Relaxed structures: GeSiCSn

In GeSiCSn, one Ge atom in 6 (site 1 of 3) was replaced by Al or In. All runs used one cell of 24 atoms, in which the atoms and the lattice relaxed.

GeSiCSn (Cm), relaxed in r2SCAN:
{"group": "Cm", "cell": {"a": 18.711, "b": 3.757, "c": 6.474, "beta": 107.6}, "sites": [["C", "2a", 0.0074, 0, 0.9531], ["C", "2a", 0.1621, 0, 0.8019], ["C", "2a", 0.3238, 0, 0.6663], ["Ge", "2a", 0.1718, 0.5, 0.3625], ["Ge", "2a", 0.3422, 0.5, 0.1972], ["Ge", "2a", 0.4968, 0, 0.5223], ["Si", "2a", 0.0544, 0, 0.7278], ["Si", "2a", 0.2143, 0, 0.5856], ["Si", "2a", 0.3638, 0, 0.4286], ["Sn", "2a", 0.0303, 0.5, 0.1606], ["Sn", "2a", 0.2017, 0.5, 0.9975], ["Sn", "2a", 0.3812, 0.5, 0.8465]]}

GeSiCSn (Cm), relaxed in PBEsol:
{"group": "Cm", "cell": {"a": 18.633, "b": 3.744, "c": 6.467, "beta": 107.53}, "sites": [["C", "2a", 0.0074, 0, 0.9516], ["C", "2a", 0.1624, 0, 0.8031], ["C", "2a", 0.3236, 0, 0.6685], ["Ge", "2a", 0.1717, 0.5, 0.363], ["Ge", "2a", 0.3432, 0.5, 0.1976], ["Ge", "2a", 0.4966, 0, 0.521], ["Si", "2a", 0.055, 0, 0.7279], ["Si", "2a", 0.2145, 0, 0.5878], ["Si", "2a", 0.3631, 0, 0.4301], ["Sn", "2a", 0.0295, 0.5, 0.1577], ["Sn", "2a", 0.2019, 0.5, 0.997], ["Sn", "2a", 0.3813, 0.5, 0.8447]]}

GeSiCSn (Cm), relaxed in HSE06:
{"group": "Cm", "cell": {"a": 18.658, "b": 3.746, "c": 6.464, "beta": 107.56}, "sites": [["C", "2a", 0.0071, 0, 0.9533], ["C", "2a", 0.1624, 0, 0.8034], ["C", "2a", 0.3242, 0, 0.6682], ["Ge", "2a", 0.1717, 0.5, 0.3623], ["Ge", "2a", 0.3423, 0.5, 0.1965], ["Ge", "2a", 0.4967, 0, 0.5215], ["Si", "2a", 0.0546, 0, 0.7281], ["Si", "2a", 0.2146, 0, 0.5868], ["Si", "2a", 0.3635, 0, 0.4288], ["Sn", "2a", 0.0299, 0.5, 0.1591], ["Sn", "2a", 0.2016, 0.5, 0.9966], ["Sn", "2a", 0.3813, 0.5, 0.8454]]}

Al substituting for Ge (site 1 of 3) in GeSiCSn (Cm), 1 in 6, relaxed in r2SCAN:
24
Lattice="2.3482 -3.7077 -6.1102 2.3497 3.7075 -6.1096 7.3831 -1.852 5.8139" pbc="T T T"
Ge 6.545 0.015 -9.19
Ge 3.537 -1.853 -9.023
Si 5.696 -1.852 -8.021
C 5.733 -1.852 -6.115
Ge 8.736 0 -6.146
Sn 4.463 0.011 -5.683
Si 7.528 -1.852 -5.318
C 7.749 -1.872 -3.39
Ge 4.196 -0.013 -3.089
Al 1.267 -1.857 -2.93
Sn 6.706 -3.712 -2.615
Si 9.492 -1.826 -2.607
Sn 6.72 0.006 -2.65
Si 3.384 -1.852 -1.84
C 9.736 -1.849 -0.722
Ge 6.349 0 -0.077
C 3.433 -1.854 0.059
Sn 8.976 -3.707 0.324
Sn 8.909 0.003 0.305
Sn 2.123 -0.01 0.438
Si 5.212 -1.854 0.833
C 5.43 -1.834 2.748
Si 7.16 -1.877 3.523
C 7.403 -1.857 5.402

Al substituting for Ge (site 1 of 3) in GeSiCSn (Cm), 1 in 6, relaxed in PBEsol:
24
Lattice="2.354 -3.6924 -6.1025 2.3559 3.6922 -6.1017 7.3491 -1.8436 5.7862" pbc="T T T"
Ge 6.521 0.018 -9.198
Ge 3.546 -1.845 -9.015
Si 5.7 -1.844 -8.003
C 5.73 -1.843 -6.102
Ge 8.73 0 -6.139
Sn 4.465 0.013 -5.697
Si 7.51 -1.845 -5.31
C 7.721 -1.865 -3.393
Ge 4.161 -0.015 -3.108
Al 1.281 -1.85 -2.934
Sn 6.694 0.006 -2.666
Sn 6.682 -3.696 -2.622
Si 9.462 -1.812 -2.632
Si 3.39 -1.843 -1.822
C 9.714 -1.839 -0.751
Ge 6.332 0 -0.089
C 3.427 -1.847 0.071
Sn 8.974 -3.692 0.293
Sn 8.903 0.004 0.28
Sn 2.121 -0.011 0.42
Si 5.196 -1.846 0.838
C 5.399 -1.826 2.742
Si 7.129 -1.874 3.494
C 7.379 -1.851 5.368

Al substituting for Ge (site 1 of 3) in GeSiCSn (Cm), 1 in 6, relaxed in HSE06:
24
Lattice="2.3543 -3.6911 -6.1018 2.3551 3.6906 -6.1012 7.365 -1.8442 5.792" pbc="T T T"
Ge 6.549 0.015 -9.192
Ge 3.553 -1.845 -9.016
Si 5.707 -1.844 -8.009
C 5.726 -1.844 -6.107
Ge 8.736 0 -6.142
Sn 4.467 0.011 -5.69
Si 7.519 -1.843 -5.31
C 7.734 -1.863 -3.385
Ge 4.192 -0.014 -3.101
Al 1.281 -1.849 -2.934
Sn 6.712 0.006 -2.655
Sn 6.701 -3.695 -2.619
Si 9.474 -1.814 -2.614
Si 3.389 -1.844 -1.836
C 9.731 -1.839 -0.733
Ge 6.342 0.001 -0.083
C 3.42 -1.846 0.06
Sn 8.974 -3.692 0.302
Sn 8.905 0.002 0.286
Sn 2.121 -0.01 0.424
Si 5.198 -1.846 0.832
C 5.409 -1.827 2.744
Si 7.139 -1.874 3.507
C 7.393 -1.852 5.382

In substituting for Ge (site 1 of 3) in GeSiCSn (Cm), 1 in 6, relaxed in r2SCAN:
24
Lattice="2.3614 -3.7244 -6.1396 2.3649 3.7239 -6.1379 7.4289 -1.8573 5.8419" pbc="T T T"
Ge 6.584 0.003 -9.234
Ge 3.555 -1.861 -9.073
Si 5.72 -1.86 -8.056
Ge 8.767 0.001 -6.193
C 5.758 -1.86 -6.146
Sn 4.484 0.011 -5.706
Si 7.563 -1.86 -5.347
C 7.779 -1.888 -3.408
Ge 4.255 0.004 -3.091
In 1.301 -1.867 -2.932
Sn 6.78 0.015 -2.658
Sn 6.725 -3.736 -2.643
Si 9.514 -1.881 -2.613
Si 3.521 -1.855 -1.814
C 9.784 -1.856 -0.733
Ge 6.381 0.001 -0.072
C 3.469 -1.862 0.084
Sn 9.006 -3.723 0.255
Sn 8.953 0.006 0.296
Sn 2.13 -0.01 0.439
Si 5.254 -1.861 0.855
C 5.47 -1.834 2.77
Si 7.182 -1.828 3.556
C 7.443 -1.864 5.424

In substituting for Ge (site 1 of 3) in GeSiCSn (Cm), 1 in 6, relaxed in PBEsol:
24
Lattice="2.3684 -3.7037 -6.1393 2.3726 3.7044 -6.1381 7.3882 -1.8471 5.8174" pbc="T T T"
Ge 6.56 0.005 -9.254
Ge 3.575 -1.848 -9.078
Si 5.728 -1.849 -8.042
Ge 8.744 0.002 -6.211
C 5.751 -1.849 -6.137
Sn 4.482 0.014 -5.724
Si 7.541 -1.85 -5.35
C 7.756 -1.876 -3.424
Ge 4.225 0.005 -3.111
In 1.33 -1.858 -2.938
Sn 6.705 -3.714 -2.665
Sn 6.759 0.016 -2.685
Si 9.483 -1.864 -2.638
Si 3.54 -1.844 -1.794
C 9.754 -1.843 -0.764
Ge 6.353 -0.001 -0.095
C 3.454 -1.852 0.097
Sn 8.98 -3.701 0.218
Sn 8.935 0.007 0.266
Sn 2.123 -0.011 0.422
Si 5.23 -1.851 0.857
C 5.443 -1.826 2.76
Si 7.149 -1.822 3.534
C 7.408 -1.855 5.397

In substituting for Ge (site 1 of 3) in GeSiCSn (Cm), 1 in 6, relaxed in HSE06:
24
Lattice="2.3638 -3.7077 -6.1317 2.3671 3.7073 -6.1302 7.4092 -1.8494 5.8241" pbc="T T T"
Ge 6.586 0.002 -9.232
Ge 3.566 -1.852 -9.064
Si 5.726 -1.852 -8.043
Ge 8.756 0.002 -6.19
C 5.744 -1.853 -6.136
Sn 4.48 0.011 -5.71
Si 7.548 -1.854 -5.342
C 7.764 -1.879 -3.406
Ge 4.25 0.004 -3.098
In 1.317 -1.859 -2.936
Sn 6.773 0.016 -2.672
Sn 6.721 -3.718 -2.645
Si 9.496 -1.866 -2.615
Si 3.527 -1.848 -1.807
C 9.771 -1.844 -0.737
Ge 6.367 0 -0.091
C 3.45 -1.853 0.088
Sn 8.993 -3.706 0.238
Sn 8.938 0.006 0.284
Sn 2.123 -0.01 0.429
Si 5.236 -1.851 0.854
C 5.452 -1.825 2.767
Si 7.163 -1.826 3.547
C 7.427 -1.859 5.413
